Relaxed structures: Ni2P2As3F3

Sheets with different numbers of (001) layers were taken from layered Ni2P2As3F3, stacked as in the bulk. Indices refer to the conventional cell of the ordered crystal (Cm). Each sheet stands free in vacuum, and its atoms and in-plane lattice relaxed.

A sheet of Ni2P2As3F3 (Cm), 1 layer, unstable to distortion according to a learned potential, relaxed in rev-vdW-DF2 (VASP):
10
Lattice="5.7142 0.0011 0 -2.3364 5.2147 0 0 0 16.5603" pbc="T T F"
As 1.025 1.583 6.42
As 3.655 0.119 6.595
As -1.386 3.384 6.595
P 3.369 5.202 7.745
Ni 2.863 1.913 7.758
Ni 0.575 3.395 7.758
F 2.019 3.118 9.061
P 0.081 0.125 10.05
F 1.682 0.347 10.162
F -0.372 1.677 10.162

A sheet of Ni2P2As3F3 (Cm), 2 layers, relaxed in rev-vdW-DF2 (VASP):
20
Lattice="5.7055 0 0 -2.3339 5.2063 0 0 0 23.1124" pbc="T T F"
As 1.052 1.624 6.379
As 3.66 0.152 6.545
As -1.358 3.402 6.545
P 0.008 0.012 7.685
Ni 2.883 1.944 7.731
Ni 0.595 3.426 7.731
F 2.04 3.149 9.04
P 0.122 0.188 9.993
F 1.736 0.41 10.021
F -0.336 1.752 10.021
As 0.738 1.139 13.076
As 4.039 2.939 13.181
As 1.03 4.888 13.181
Ni 2.594 1.469 14.373
Ni 0.279 2.968 14.373
P 3.062 4.729 14.359
F 1.724 2.662 15.681
P 3.151 4.865 16.669
F 5.032 1.212 16.773
F -0.952 5.087 16.773
